Relaxed structures from a DFT study of interstitial Ru in Pb2ZrTiO6 (R3m)

They can include metastable forms and reference structures, such as a clean host or a free molecule. Learned potentials proposed many of the starting structures, and made any amorphous part.

A periodic cell (O36Pb12RuTi6Zr6, charge +2), relaxed in r2SCAN:
61
Lattice="5.7339 -6.621 -4.7477 -2.867 8.2762 -4.7477 5.7339 6.621 4.7477" pbc="T T T"
O 4.317 2.321 -7.598
Ru 1.408 4.071 -6.37
Ti 2.824 1.624 -6.281
O 4.279 0.708 -5.311
O 7.093 5.699 -5.299
O 4.31 5.782 -5.293
O 5.656 -1.742 -5.161
O 2.941 3.205 -5.178
O 1.344 5.842 -5.195
Pb 3.024 -1.509 -4.891
Pb 5.617 3.541 -4.9
Zr 5.767 0.122 -3.939
Zr 2.793 4.979 -3.909
Zr 8.555 5.014 -3.913
Pb 6.201 -2.961 -2.857
O 4.187 -0.859 -2.864
O 4.387 4.112 -2.915
O 4.266 8.998 -2.93
O 7.119 -0.941 -2.803
O 5.581 1.735 -2.777
O 7.112 4.022 -2.832
O 2.979 6.676 -2.77
O 8.696 6.662 -2.812
O 7.252 8.966 -2.843
O 1.566 9.085 -2.816
O 1.458 4.032 -2.662
Pb 3.03 1.807 -2.584
Pb -0.207 6.7 -2.582
Pb 8.714 1.718 -2.498
Pb 5.591 6.694 -2.509
Ti 5.792 3.334 -1.556
Ti 2.801 8.244 -1.589
Ti 2.884 -1.561 -1.55
Ti 8.692 -1.613 -1.526
Ti 0.064 3.344 -1.499
O 2.797 0.039 -0.556
O 8.516 -0.008 -0.576
O 9.945 2.482 -0.63
O 4.163 2.617 -0.589
O 5.587 4.982 -0.577
O 3.082 9.935 -0.561
O 7.049 2.444 -0.49
O 7.232 7.358 -0.525
O 1.475 7.495 -0.507
O 4.386 7.558 -0.546
O 4.237 12.531 -0.539
O 1.254 2.42 -0.376
Pb 3.087 4.925 -0.263
Pb 5.958 0.006 -0.194
Pb 0.216 0.084 -0.147
Pb 5.342 9.701 -0.004
Zr 2.968 1.626 0.834
Zr 8.632 1.673 0.794
Zr 5.789 6.567 0.846
O 4.408 10.718 1.831
O 2.708 3.411 1.856
O 4.183 5.733 1.888
O 7.207 5.682 1.91
O 5.616 8.368 1.852
O 8.522 3.371 1.981
Pb 5.954 3.32 2.275

A periodic cell (O36Pb12RuTi6Zr6, charge +2, atomic moments summing to 1.9 μB), relaxed in r2SCAN:
61
Lattice="5.7339 -6.621 -4.7477 -2.867 8.2762 -4.7477 5.7339 6.621 4.7477" pbc="T T T"
O 4.321 2.319 -7.608
Ru 1.425 4.071 -6.391
Ti 2.834 1.586 -6.304
O 4.26 0.71 -5.305
O 2.896 3.241 -5.251
O 7.107 5.708 -5.292
O 4.331 5.804 -5.271
O 5.661 -1.727 -5.188
O 1.348 5.837 -5.223
Pb 3.069 -1.536 -4.917
Pb 5.66 3.546 -4.881
Zr 5.768 0.128 -3.914
Zr 2.804 5.003 -3.922
Zr 8.565 5.01 -3.893
Pb 6.214 -2.947 -3.038
O 4.208 -0.873 -2.871
O 4.343 4.093 -2.91
O 4.277 8.983 -2.886
O 7.262 8.957 -2.856
O 1.573 9.066 -2.859
O 7.191 -0.872 -2.827
O 5.598 1.754 -2.789
O 7.064 4.066 -2.84
O 2.935 6.685 -2.806
O 8.661 6.664 -2.799
O 1.411 4.033 -2.726
Pb 3.043 1.852 -2.569
Pb 8.73 1.65 -2.47
Pb -0.126 6.723 -2.544
Pb 5.597 6.68 -2.5
Ti 2.799 8.262 -1.568
Ti 8.661 -1.634 -1.513
Ti 2.879 -1.538 -1.543
Ti 0.059 3.34 -1.544
Ti 5.8 3.332 -1.54
O 2.811 0.039 -0.565
O 8.546 0.001 -0.573
O 9.958 2.486 -0.578
O 4.191 2.592 -0.595
O 5.593 4.979 -0.571
O 1.411 7.485 -0.571
O 2.977 9.921 -0.551
O 7.061 2.45 -0.483
O 7.194 7.396 -0.532
O 4.303 7.478 -0.52
O 4.234 12.509 -0.54
O 1.286 2.441 -0.404
Pb 5.915 0.01 -0.152
Pb 3.113 4.99 -0.232
Pb 0.207 0.09 -0.146
Pb 5.301 9.676 0.015
Zr 2.966 1.646 0.839
Zr 8.622 1.648 0.796
Zr 5.809 6.567 0.859
O 2.793 3.41 1.877
O 7.225 5.646 1.898
O 4.227 5.716 1.905
O 5.612 8.323 1.931
O 4.355 10.708 1.908
O 8.588 3.34 2.024
Pb 5.878 3.369 2.297

A periodic cell (O36Pb12RuTi6Zr6, charge +4, atomic moments summing to 1.9 μB), relaxed in r2SCAN:
61
Lattice="5.7339 -6.621 -4.7477 -2.867 8.2762 -4.7477 5.7339 6.621 4.7477" pbc="T T T"
O 4.185 2.436 -7.569
Ru 1.311 4.081 -6.327
Ti 2.962 1.545 -6.235
O 7.065 5.642 -5.304
O 1.307 5.678 -5.252
O 4.234 5.776 -5.306
O 5.612 -1.7 -5.219
O 4.246 0.753 -5.23
O 2.777 3.221 -5.195
Pb 5.772 3.448 -4.879
Pb 3.066 -1.635 -4.847
Zr 5.764 0.062 -3.87
Zr 2.895 4.933 -3.852
Zr 8.553 5.066 -3.893
O 4.351 4.03 -2.871
O 7.073 4.038 -2.853
O 4.19 8.987 -2.915
Pb 6.265 -3.03 -2.757
O 7.156 -0.966 -2.794
O 4.191 -0.897 -2.818
O 5.607 1.711 -2.758
O 2.777 6.698 -2.825
O 8.483 6.771 -2.847
O 1.347 4.145 -2.689
O 1.52 9.145 -2.714
O 7.132 9.162 -2.722
Pb 3.049 1.75 -2.545
Pb 8.648 1.781 -2.547
Pb 0.146 6.435 -2.483
Pb 5.78 6.708 -2.437
Ti 2.81 8.235 -1.569
Ti 8.721 -1.615 -1.543
Ti 2.758 -1.53 -1.549
Ti 0.048 3.297 -1.465
Ti 5.74 3.328 -1.535
O 9.941 2.477 -0.596
O 5.577 4.984 -0.577
O 7.174 7.362 -0.553
O 8.521 -0.052 -0.534
O 2.808 -0.003 -0.505
O 7.058 2.481 -0.509
O 4.184 2.577 -0.543
O 1.437 7.443 -0.517
O 4.341 7.557 -0.512
O 3.027 9.924 -0.513
O 4.214 12.523 -0.527
O 1.29 2.438 -0.405
Pb 5.887 -0.143 -0.18
Pb 3.074 4.893 -0.203
Pb 0.158 0.11 -0.087
Pb 5.28 9.675 0.068
Zr 8.484 1.629 0.689
Zr 5.795 6.563 0.84
Zr 2.946 1.577 0.876
O 2.729 3.401 1.867
O 4.207 5.707 1.913
O 7.226 5.685 1.92
O 5.616 8.375 1.863
O 4.327 10.69 1.857
O 8.516 3.309 1.977
Pb 5.849 3.221 2.28

A periodic cell (O36Pb12RuTi6Zr6, charge +4, atomic moments summing to 3.8 μB), relaxed in r2SCAN:
61
Lattice="5.7339 -6.621 -4.7477 -2.867 8.2762 -4.7477 5.7339 6.621 4.7477" pbc="T T T"
O 4.195 2.382 -7.566
Ru 1.39 4.105 -6.36
Ti 2.962 1.51 -6.29
O 2.759 3.286 -5.265
O 7.099 5.641 -5.317
O 1.35 5.698 -5.26
O 5.64 -1.726 -5.175
O 4.215 0.719 -5.239
O 4.299 5.829 -5.227
Pb 3.098 -1.627 -4.892
Pb 5.805 3.446 -4.877
Zr 5.766 0.087 -3.866
Zr 8.57 5.033 -3.882
Zr 2.918 4.977 -3.848
Pb 6.247 -2.977 -3.062
O 7.035 4.069 -2.855
O 4.223 8.935 -2.866
O 4.194 -0.894 -2.824
O 7.209 -0.893 -2.799
O 5.592 1.741 -2.786
O 4.322 4.036 -2.839
O 2.719 6.692 -2.823
O 8.432 6.748 -2.833
O 1.533 9.102 -2.786
O 7.163 9.169 -2.753
O 1.322 4.116 -2.728
Pb 8.682 1.689 -2.516
Pb 3.066 1.77 -2.526
Pb 0.179 6.5 -2.497
Pb 5.777 6.695 -2.442
Ti 8.641 -1.658 -1.497
Ti 2.77 -1.527 -1.537
Ti 0.044 3.297 -1.53
Ti 5.746 3.334 -1.532
Ti 2.82 8.272 -1.536
O 5.604 4.972 -0.559
O 1.381 7.455 -0.552
O 2.817 -0.006 -0.513
O 8.614 -0.04 -0.537
O 4.199 2.544 -0.549
O 7.051 2.452 -0.507
O 9.943 2.479 -0.548
O 7.139 7.427 -0.542
O 4.258 7.463 -0.474
O 2.912 9.889 -0.483
O 4.241 12.467 -0.524
O 1.275 2.43 -0.399
Pb 3.121 4.987 -0.186
Pb 5.795 -0.094 -0.128
Pb 0.103 0.144 -0.13
Pb 5.265 9.66 0.072
Zr 8.464 1.605 0.69
Zr 2.934 1.597 0.881
Zr 5.81 6.568 0.854
O 2.772 3.387 1.892
O 4.257 5.648 1.916
O 7.225 5.628 1.92
O 4.29 10.696 1.947
O 8.629 3.269 2.024
O 5.596 8.323 1.953
Pb 5.727 3.369 2.29

A periodic cell (O36Pb12RuTi6Zr6), relaxed in r2SCAN:
61
Lattice="5.7339 -6.621 -4.7477 -2.867 8.2762 -4.7477 5.7339 6.621 4.7477" pbc="T T T"
O 4.257 2.457 -7.58
Ti 2.814 1.646 -6.278
Ru 1.442 4.108 -6.345
O 4.269 0.707 -5.317
O 4.353 5.798 -5.308
O 7.159 5.777 -5.267
O 5.628 -1.707 -5.192
O 1.377 5.897 -5.171
O 2.961 3.19 -5.139
Pb 2.994 -1.532 -4.866
Pb 5.647 3.436 -4.815
Zr 5.736 0.083 -3.885
Zr 2.773 4.925 -3.916
Zr 8.552 4.984 -3.859
Pb 6.174 -3.043 -3.009
O 5.655 1.822 -2.898
O 4.425 4.21 -2.873
O 2.999 6.719 -2.892
O 8.711 6.72 -2.872
O 1.55 9.003 -2.886
O 4.205 -0.812 -2.829
O 7.281 -0.751 -2.815
O 7.091 4.107 -2.792
O 7.245 8.991 -2.818
O 4.236 9.067 -2.834
O 1.417 4.127 -2.665
Pb 2.896 1.662 -2.471
Pb -0.147 6.546 -2.488
Pb 5.536 6.551 -2.497
Pb 8.625 1.603 -2.427
Ti 0.01 3.304 -1.556
Ti 2.768 8.241 -1.561
Ti 2.85 -1.66 -1.517
Ti 8.646 -1.641 -1.475
Ti 5.743 3.309 -1.502
O 2.744 0.026 -0.564
O 4.243 2.485 -0.613
O 10.004 2.454 -0.558
O 1.425 7.386 -0.586
O 2.822 9.908 -0.566
O 4.261 12.416 -0.555
O 8.565 -0.007 -0.504
O 7.104 2.423 -0.537
O 5.616 4.931 -0.5
O 4.256 7.399 -0.541
O 7.202 7.363 -0.534
O 1.339 2.452 -0.439
Pb 5.859 -0.056 -0.093
Pb 0.154 0.05 -0.107
Pb 2.995 5.034 -0.126
Pb 5.291 9.686 -0.078
Zr 2.934 1.623 0.858
Zr 8.609 1.665 0.852
Zr 5.786 6.592 0.873
O 2.976 3.413 1.887
O 8.583 3.427 1.945
O 7.234 5.714 1.911
O 4.231 5.795 1.936
O 5.764 8.345 1.96
O 4.385 10.791 1.958
Pb 5.744 3.332 2.313

A periodic cell (O36Pb12RuTi6Zr6, charge +1, atomic moments summing to 0.9 μB), relaxed in r2SCAN:
61
Lattice="5.7339 -6.621 -4.7477 -2.867 8.2762 -4.7477 5.7339 6.621 4.7477" pbc="T T T"
O 4.323 2.33 -7.595
Ru 1.443 4.088 -6.376
Ti 2.82 1.642 -6.292
O 4.269 0.695 -5.313
O 7.114 5.726 -5.287
O 4.344 5.799 -5.264
O 5.653 -1.735 -5.178
O 2.978 3.204 -5.175
O 1.358 5.873 -5.193
Pb 3.041 -1.509 -4.909
Pb 5.626 3.543 -4.893
Zr 5.773 0.114 -3.92
Zr 2.794 4.97 -3.933
Zr 8.559 5.009 -3.893
Pb 6.185 -2.992 -3.021
O 4.194 -0.851 -2.867
O 4.383 4.136 -2.895
O 1.566 9.05 -2.865
O 4.271 8.998 -2.891
O 7.265 8.973 -2.851
O 7.178 -0.873 -2.809
O 5.581 1.759 -2.807
O 7.092 4.055 -2.82
O 2.963 6.685 -2.82
O 8.679 6.673 -2.819
O 1.438 4.035 -2.69
Pb 3.034 1.802 -2.575
Pb -0.178 6.715 -2.55
Pb 8.729 1.649 -2.467
Pb 5.569 6.665 -2.518
Ti 2.89 -1.584 -1.554
Ti 0.051 3.34 -1.55
Ti 2.794 8.25 -1.577
Ti 8.66 -1.631 -1.515
Ti 5.797 3.332 -1.548
O 2.785 0.035 -0.57
O 8.547 0.001 -0.563
O 9.949 2.484 -0.597
O 4.178 2.592 -0.603
O 5.596 4.968 -0.554
O 1.429 7.473 -0.559
O 2.979 9.922 -0.568
O 7.055 2.44 -0.492
O 7.206 7.385 -0.527
O 4.311 7.478 -0.538
O 4.242 12.491 -0.543
O 1.27 2.434 -0.388
Pb 0.216 0.075 -0.157
Pb 3.101 4.967 -0.225
Pb 5.936 -0.017 -0.145
Pb 5.324 9.701 -0.04
Zr 2.965 1.636 0.829
Zr 8.631 1.673 0.815
Zr 5.799 6.583 0.856
O 2.799 3.404 1.878
O 4.204 5.742 1.898
O 7.204 5.685 1.916
O 5.622 8.334 1.929
O 4.379 10.732 1.898
O 8.528 3.386 1.973
Pb 5.911 3.351 2.283

A periodic cell (O36Pb12RuTi6Zr6, charge +3, atomic moments summing to 1 μB), relaxed in r2SCAN:
61
Lattice="5.7339 -6.621 -4.7477 -2.867 8.2762 -4.7477 5.7339 6.621 4.7477" pbc="T T T"
O 4.315 2.308 -7.604
Ru 1.387 4.044 -6.367
Ti 2.834 1.57 -6.302
O 4.271 0.712 -5.303
O 7.084 5.67 -5.306
O 4.289 5.778 -5.313
O 5.681 -1.737 -5.162
O 2.857 3.243 -5.25
O 1.326 5.799 -5.217
Pb 3.044 -1.518 -4.895
Pb 5.641 3.555 -4.898
Zr 5.766 0.141 -3.933
Zr 2.8 5.016 -3.892
Zr 8.56 5.013 -3.916
Pb 6.193 -2.902 -2.851
O 4.215 -0.9 -2.863
O 4.359 4.089 -2.929
O 4.27 8.998 -2.926
O 7.137 -0.918 -2.807
O 5.587 1.73 -2.753
O 7.094 4.025 -2.849
O 2.955 6.689 -2.764
O 8.687 6.65 -2.796
O 7.248 8.95 -2.847
O 1.575 9.122 -2.806
O 1.443 4.031 -2.69
Pb 3.029 1.854 -2.57
Pb -0.166 6.697 -2.573
Pb 8.707 1.714 -2.504
Pb 5.604 6.705 -2.502
Ti 5.794 3.336 -1.552
Ti 2.8 8.259 -1.586
Ti 8.695 -1.617 -1.531
Ti 2.871 -1.523 -1.536
Ti 0.072 3.344 -1.49
O 8.519 -0.012 -0.582
O 9.953 2.482 -0.618
O 4.167 2.625 -0.582
O 5.587 4.991 -0.591
O 3.093 9.939 -0.551
O 2.828 0.042 -0.549
O 7.053 2.449 -0.484
O 7.23 7.36 -0.528
O 1.459 7.514 -0.517
O 4.384 7.559 -0.536
O 4.226 12.553 -0.541
O 1.272 2.409 -0.401
Pb 3.084 4.936 -0.258
Pb 5.931 0.046 -0.201
Pb 0.212 0.098 -0.149
Pb 5.326 9.671 0.035
Zr 2.955 1.642 0.847
Zr 8.626 1.639 0.769
Zr 5.801 6.549 0.847
O 4.4 10.705 1.834
O 2.698 3.426 1.851
O 7.238 5.645 1.884
O 4.21 5.71 1.901
O 5.616 8.355 1.853
O 8.589 3.314 2.043
Pb 5.923 3.32 2.282

A periodic cell (O36Pb12RuTi6Zr6, charge +3, atomic moments summing to 2.8 μB), relaxed in r2SCAN:
61
Lattice="5.7339 -6.621 -4.7477 -2.867 8.2762 -4.7477 5.7339 6.621 4.7477" pbc="T T T"
O 4.297 2.29 -7.611
Ru 1.437 4.116 -6.384
Ti 2.918 1.513 -6.312
O 4.249 0.732 -5.285
O 2.829 3.297 -5.32
O 7.119 5.683 -5.316
O 5.674 -1.722 -5.19
O 1.363 5.818 -5.22
O 4.347 5.834 -5.219
Pb 3.111 -1.636 -4.906
Pb 5.732 3.53 -4.887
Zr 5.775 0.121 -3.888
Zr 2.863 5.024 -3.867
Zr 8.593 5.013 -3.899
Pb 6.202 -2.945 -3.098
O 4.22 -0.905 -2.874
O 4.33 4.04 -2.905
O 7.053 4.07 -2.866
O 1.532 9.027 -2.863
O 4.242 8.952 -2.889
O 7.209 -0.878 -2.826
O 5.601 1.738 -2.759
O 2.828 6.679 -2.778
O 8.488 6.708 -2.824
O 7.221 9.076 -2.841
O 1.395 4.016 -2.748
Pb 3.049 1.851 -2.558
Pb 8.764 1.619 -2.535
Pb 5.737 6.721 -2.481
Pb 0.082 6.752 -2.532
Ti 0.056 3.342 -1.558
Ti 5.79 3.342 -1.551
Ti 8.642 -1.668 -1.511
Ti 2.852 -1.517 -1.524
Ti 2.842 8.293 -1.547
O 2.856 0.038 -0.565
O 8.612 -0.005 -0.594
O 9.933 2.525 -0.574
O 4.189 2.599 -0.574
O 5.606 5.002 -0.596
O 1.393 7.502 -0.565
O 7.043 2.484 -0.467
O 7.168 7.446 -0.539
O 4.28 7.484 -0.494
O 2.957 9.927 -0.54
O 4.243 12.512 -0.539
O 1.27 2.429 -0.397
Pb 3.134 5.025 -0.222
Pb 5.808 -0.025 -0.148
Pb 0.135 0.13 -0.122
Pb 5.337 9.679 0.035
Zr 8.535 1.602 0.698
Zr 2.948 1.659 0.843
Zr 5.839 6.562 0.853
O 2.776 3.393 1.908
O 7.245 5.609 1.889
O 4.255 5.679 1.88
O 5.587 8.313 1.941
O 4.345 10.717 1.917
O 8.641 3.27 2.029
Pb 5.828 3.415 2.288

A periodic cell (O36Pb12RuTi6Zr6, charge +6, atomic moments summing to 1.9 μB), relaxed in r2SCAN:
61
Lattice="5.7339 -6.621 -4.7477 -2.867 8.2762 -4.7477 5.7339 6.621 4.7477" pbc="T T T"
O 4.107 2.579 -7.644
Ti 2.749 1.623 -6.347
O 4.954 5.208 -5.518
O 1.612 5.866 -5.363
O 7.309 5.898 -5.362
O 5.493 -1.659 -5.281
O 4.363 0.958 -5.255
O 2.923 3.277 -5.157
Pb 2.937 -1.607 -4.881
Pb 5.092 2.926 -4.554
Zr 5.781 -0.124 -3.88
Zr 2.722 5.008 -3.818
Zr 8.65 5.009 -3.831
O 4.096 -0.737 -2.851
O 5.803 1.747 -2.861
O 2.949 6.821 -2.864
O 0.193 1.786 -2.823
O 4.324 4.091 -2.829
O 1.263 4.315 -2.762
O 8.687 6.769 -2.837
O 4.031 9.317 -2.78
O 7.086 4.274 -2.679
O 7.157 9.087 -2.682
O 7.034 -1.045 -2.598
Pb 2.752 1.449 -2.605
Pb 8.558 1.893 -2.607
Pb 5.801 6.42 -2.555
Pb 5.859 -3.49 -2.522
O 1.187 9.274 -2.492
Pb 0.007 6.675 -2.403
Ti 8.587 -1.389 -1.624
Ti 3.008 -1.692 -1.511
Ti -0.056 3.284 -1.504
Ti 2.908 8.217 -1.535
Ti 5.747 3.34 -1.442
Ru 0.942 10.869 -1.411
O 10.044 2.357 -0.551
O 4.429 12.24 -0.551
O 2.727 -0.058 -0.521
O 4.354 2.377 -0.546
O 7.133 2.509 -0.5
O 1.41 2.613 -0.508
O 5.476 4.989 -0.497
O 1.528 7.25 -0.516
O 7.224 7.345 -0.528
O 4.292 7.728 -0.459
O 2.402 10.001 -0.461
O 8.365 -0.108 -0.339
Pb 2.985 4.946 -0.272
Pb 0.11 0.005 -0.185
Pb 5.833 0.237 -0.187
Pb 5.73 9.936 -0.129
Zr 2.782 1.619 0.663
Zr 8.636 1.632 0.875
Zr 5.708 6.693 0.862
O 3.08 3.44 1.769
O 8.61 3.454 1.849
O 4.055 5.992 1.916
O 4.296 10.523 1.853
Pb 6.241 3.499 2.039
O 7.117 5.727 1.97

A periodic cell (O36Pb12RuTi6Zr6, charge +6, atomic moments summing to 3.7 μB), relaxed in r2SCAN:
61
Lattice="5.7339 -6.621 -4.7477 -2.867 8.2762 -4.7477 5.7339 6.621 4.7477" pbc="T T T"
O 2.976 0.222 -7.623
O 4.107 2.707 -7.541
Ru 1.299 4.098 -6.318
Ti 2.958 1.525 -6.23
O 4.329 5.58 -5.371
O 5.531 -1.655 -5.265
O 1.38 5.718 -5.274
O 7.164 5.778 -5.317
O 4.368 0.945 -5.249
O 2.608 3.251 -5.187
Pb 2.911 -1.624 -4.879
Pb 5.81 3.417 -4.859
Zr 8.562 5.119 -3.909
Zr 5.681 0.011 -3.841
Zr 2.92 4.972 -3.814
O 7.112 -1.115 -2.856
O 4.351 3.904 -2.908
O 4.117 9.191 -2.914
O 4.094 -0.762 -2.788
O 5.933 1.705 -2.791
O 7.085 4.18 -2.839
O 3.067 6.725 -2.832
Pb 6.434 -3.233 -2.733
O 1.393 4.249 -2.658
O 1.456 8.969 -2.721
O 7.078 9.138 -2.674
Pb 2.865 1.803 -2.58
Pb 8.42 1.835 -2.648
Pb 0.117 6.455 -2.459
Pb 5.765 6.676 -2.431
Ti 8.739 -1.616 -1.551
Ti 2.813 8.244 -1.569
Ti 2.736 -1.504 -1.54
Ti 5.705 3.34 -1.524
Ti 0.002 3.331 -1.441
O 4.328 2.4 -0.568
O 10.063 2.386 -0.558
O 5.541 5.005 -0.597
O 4.318 12.319 -0.575
O 8.364 -0.09 -0.514
O 2.627 -0.016 -0.465
O 7.173 2.628 -0.528
O 7.321 7.247 -0.523
O 1.572 7.279 -0.512
O 4.461 7.641 -0.542
O 1.373 2.558 -0.396
O 2.939 9.871 -0.439
Pb 5.86 -0.087 -0.173
Pb 2.921 5.002 -0.206
Pb 0.125 0.238 -0.107
Pb 5.211 9.715 0.098
Zr 8.496 1.602 0.64
Zr 3.023 1.59 0.832
Zr 5.745 6.577 0.867
O 5.852 8.415 1.842
O 2.906 3.393 1.856
O 7.148 5.567 1.921
O 4.133 5.846 1.908
O 4.337 10.666 1.874
O 8.696 3.311 1.971
Pb 5.849 3.232 2.255

A periodic cell (O36Pb12RuTi6Zr6, charge +5, atomic moments summing to 2.8 μB), relaxed in r2SCAN:
61
Lattice="5.7339 -6.621 -4.7477 -2.867 8.2762 -4.7477 5.7339 6.621 4.7477" pbc="T T T"
O 4.171 2.445 -7.552
Ti 2.957 1.504 -6.275
Ru 1.301 4.064 -6.314
O 7.074 5.616 -5.325
O 4.228 5.764 -5.316
O 5.621 -1.697 -5.219
O 4.233 0.746 -5.231
O 2.69 3.272 -5.245
O 1.31 5.665 -5.243
Pb 3.069 -1.608 -4.866
Pb 5.779 3.446 -4.881
Zr 5.761 0.072 -3.873
Zr 8.555 5.057 -3.906
Zr 2.904 4.974 -3.829
O 4.346 4.022 -2.878
O 7.075 4.03 -2.861
O 4.193 8.994 -2.913
Pb 6.261 -2.997 -2.787
O 7.166 -0.952 -2.798
O 4.203 -0.928 -2.814
O 2.781 6.714 -2.815
O 8.484 6.764 -2.848
O 5.608 1.706 -2.744
O 1.35 4.141 -2.699
O 1.527 9.181 -2.699
O 7.122 9.155 -2.721
Pb 8.627 1.782 -2.559
Pb 3.052 1.77 -2.527
Pb 0.145 6.426 -2.482
Pb 5.76 6.71 -2.434
Ti 8.722 -1.628 -1.552
Ti 2.807 8.249 -1.567
Ti 2.76 -1.514 -1.535
Ti 0.047 3.3 -1.458
Ti 5.741 3.333 -1.535
O 9.946 2.474 -0.586
O 5.581 4.992 -0.586
O 8.523 -0.069 -0.533
O 2.804 0.009 -0.504
O 7.06 2.485 -0.503
O 4.186 2.58 -0.536
O 7.182 7.372 -0.548
O 1.435 7.46 -0.513
O 4.349 7.563 -0.505
O 3.039 9.923 -0.498
O 4.229 12.516 -0.528
O 1.288 2.438 -0.397
Pb 5.871 -0.117 -0.197
Pb 3.075 4.904 -0.204
Pb 0.16 0.13 -0.112
Pb 5.26 9.65 0.097
Zr 8.48 1.595 0.659
Zr 5.806 6.551 0.844
Zr 2.939 1.586 0.887
O 2.733 3.411 1.86
O 7.243 5.647 1.904
O 4.226 5.691 1.919
O 5.625 8.365 1.875
O 4.329 10.69 1.865
O 8.602 3.25 2.043
Pb 5.806 3.225 2.274

A periodic cell (O36Pb12RuTi6Zr6, charge +6, atomic moments summing to 1.9 μB), relaxed in r2SCAN:
61
Lattice="5.7339 -6.621 -4.7477 -2.867 8.2762 -4.7477 5.7339 6.621 4.7477" pbc="T T T"
O 3.058 0.131 -7.609
O 4.252 2.551 -7.611
Ru 4.316 4.048 -6.467
Ti 2.744 1.502 -6.327
O 4.386 0.896 -5.394
O 4.353 5.654 -5.357
O 1.539 5.892 -5.379
O 2.96 3.293 -5.321
O 7.123 5.736 -5.248
O 5.694 -1.853 -5.046
Pb 6.126 3.497 -4.555
Zr 5.685 0.196 -4.01
Zr 2.81 5.031 -3.896
Zr 8.758 5.072 -3.899
O 3.17 -3.154 -2.973
O 5.993 1.893 -2.971
O 4.532 4.187 -2.957
O 3.098 6.769 -2.924
O 1.441 8.909 -2.889
Pb 5.327 -2.652 -2.832
O 7.13 -0.973 -2.816
O 4.233 -0.736 -2.824
O 1.447 4.095 -2.779
O 7.232 4.188 -2.785
O 7.243 8.976 -2.813
Pb 2.644 1.799 -2.734
O 4.165 9.302 -2.717
Pb 5.604 6.541 -2.561
Pb 0.049 6.861 -2.571
Pb 8.623 1.82 -2.528
Ti 2.758 -1.606 -1.555
Ti 2.901 8.28 -1.562
Ti 8.658 -1.529 -1.523
Ti -0.02 3.275 -1.517
Ti 5.792 3.353 -1.463
O 4.386 12.137 -0.682
O 10.134 2.298 -0.561
O 1.473 2.402 -0.612
O 4.422 2.391 -0.64
O 5.749 4.978 -0.558
O 1.53 7.207 -0.622
O 2.681 -0.137 -0.454
O 7.246 2.567 -0.533
O 4.335 7.543 -0.541
O 8.458 -0.084 -0.425
O 7.277 7.376 -0.444
O 2.59 9.831 -0.43
Pb 5.818 -0.008 -0.191
Pb -0.01 0.214 -0.213
Pb 8.439 4.984 -0.214
Pb 2.616 5.054 -0.159
Pb 5.708 9.901 -0.144
Zr 3.033 1.614 0.577
Zr 5.652 6.592 0.846
Zr 8.617 1.62 0.897
O 2.803 3.235 1.947
O 7.181 5.597 1.896
O 5.897 8.315 1.885
O 4.419 10.596 1.882
O 4.162 5.732 1.952
Pb 5.705 3.289 2.25

A periodic cell (O36Pb12RuTi6Zr6, charge +6, atomic moments summing to 2 μB), relaxed in r2SCAN:
61
Lattice="5.7339 -6.621 -4.7477 -2.867 8.2762 -4.7477 5.7339 6.621 4.7477" pbc="T T T"
O 4.014 2.492 -7.708
Ti 2.908 1.629 -6.2
O 5.619 -1.684 -5.273
O 4.28 0.847 -5.29
O 1.523 5.848 -5.324
O 7.269 5.894 -5.322
O 2.774 3.29 -5.231
O 4.425 5.724 -5.124
Pb 3.087 -1.655 -5.022
Pb 5.833 3.154 -4.961
Pb 0.13 3.303 -4.928
Pb 8.172 8.499 -4.529
Zr 5.845 -0.039 -3.882
Zr 2.921 4.924 -3.851
Zr 8.591 4.869 -3.864
O 6.881 4.228 -2.952
O 2.994 -3.134 -2.897
O 4.192 -0.781 -2.888
O 1.184 4.273 -2.903
O 8.405 6.746 -2.906
O 3.979 9.291 -2.885
O 5.649 1.746 -2.822
O 2.801 6.743 -2.844
O 1.334 9.029 -2.799
Pb 2.429 10.947 -2.801
O 7.248 -0.893 -2.703
Pb 3.059 1.611 -2.687
Pb 5.861 6.52 -2.663
O 7.094 9.159 -2.743
Pb 5.623 -3.452 -2.555
Pb 8.797 1.625 -2.469
O 4.106 3.974 -2.543
Pb 0.098 6.517 -2.522
Ti 3.091 -1.646 -1.604
Ti 0.092 3.297 -1.6
Ti 5.806 3.33 -1.561
Ti 8.443 -1.711 -1.523
Ti 2.825 8.155 -1.516
O 7.336 2.615 -0.673
O 3.007 0.012 -0.603
O 1.606 2.641 -0.647
O 5.687 5.006 -0.588
O 2.629 9.959 -0.586
O 10.253 2.269 -0.462
O 1.397 7.439 -0.537
O 7.212 7.457 -0.534
O 4.25 7.551 -0.528
O 4.31 12.476 -0.549
O 8.703 -0.058 -0.42
Pb 3.053 4.721 -0.303
Pb 5.634 -0.103 -0.199
O 4.547 2.5 -0.218
Zr 5.731 6.733 0.63
Zr 2.705 1.543 0.719
Zr 8.439 1.75 0.858
O 5.759 8.442 1.81
O 2.997 3.34 1.973
O 4.402 5.775 2.032
O 7.149 5.763 2
O 4.169 10.621 2.086
Ru 5.823 5.008 3.086
